Trigonal Cu2In2Sn from first principles

This crystal was built from Rh2In2Sn (P-3m1) by replacing Rh by Cu.

r2SCAN: meta-GGA DFT (our DFT code), gave the structure
PBEsol: plane-wave DFT (our DFT code), relaxed for itself

Computing times, on virtual CPUs of a shared AMD EPYC server
Method | k-points | One run
r2SCAN (our DFT code) | 10×10×7 | 42 s on 1 CPU
PBEsol (our DFT code) | 10×10×7 | 28 s on 1 CPU
rSCAN (GPAW) | 10×10×7 | not given
HSE06 (our DFT code) | 8×8×6 | 42 s on 4 CPUs
One run is the wall time to compute the 5-atom cell from scratch, at fixed geometry with those k-points, plus any analysis of its bands, orbitals and charges, which differs between methods.

A machine-learned potential finds that this structure, once disturbed, distorts and gains at least 9 meV per atom. The plasma energy is the unscreened one, from the bands' slopes on the Fermi surface, which was sampled on a fine grid of its own, and not on the k-mesh. It is not the plasmon's energy, which is shifted by transitions between bands. Among metals that have been measured, Drude fits to optical data mostly come within 10% of such values for simple and noble metals. They are up to about 40% lower for transition metals and their compounds, and lower still for strongly correlated ones. The mean over directions is a root mean square. The product ρλ of resistivity and mean free path follows from the Fermi surface alone, which was sampled on a fine grid of its own, and not on the k-mesh. It assumes one mean free path λ for all electrons, and gives neither ρ nor λ by itself. The smaller it is, the less resistivity a thin film's or wire's surfaces add. As a guide to real films it is rough: among metals that have been measured, fits to resistivity against thickness match it for some, and are larger for most, at times tenfold. The mean over directions is a harmonic one.

Trigonal, P-3m1 (No. 164), with a = 4.415 Å, c = 5.949 Å
Cu 2d (1/3, 2/3, 0.181)
In 2d (2/3, 1/3, 0.350)
Sn 1a (0, 0, 0)

At 0 K, the machine-learned potential PET-MAD-S 1.6 finds no imaginary vibration in a supercell of 40 atoms. In r2SCAN it is unstable against its elements.

Formation energy (eV/atom): r2SCAN gives 0.088, PBEsol gives 0.073
Volume per atom (Å³): r2SCAN gives 20.08, PBEsol gives 19.70
Drude plasma energy (mean over directions), in eV: r2SCAN gives 7.54, PBEsol gives 7.39
Resistivity times mean free path, ρλ (mean over directions), in 10⁻¹⁶ Ω m²: r2SCAN gives 10.3, PBEsol gives 10.3

It has no band gap in r2SCAN. It has none in HSE06 either. GAM in the program VASP disagrees on the volume per atom, giving 21.59 Å³.